Relaxed structures: CsPbCl3

In CsPbCl3, a fraction x of the Pb atoms was replaced by Sn. Every composition used one cell of 20 atoms with 4 of these sites, and the atoms and the lattice relaxed.

CsSnCl3 (Pm-3m), relaxed in PBEsol (VASP):
{"group": "Pm-3m", "cell": {"a": 5.512}, "sites": [["Cl", "3c", 0, 0.5, 0.5], ["Cs", "1a", 0, 0, 0], ["Sn", "1b", 0.5, 0.5, 0.5]]}
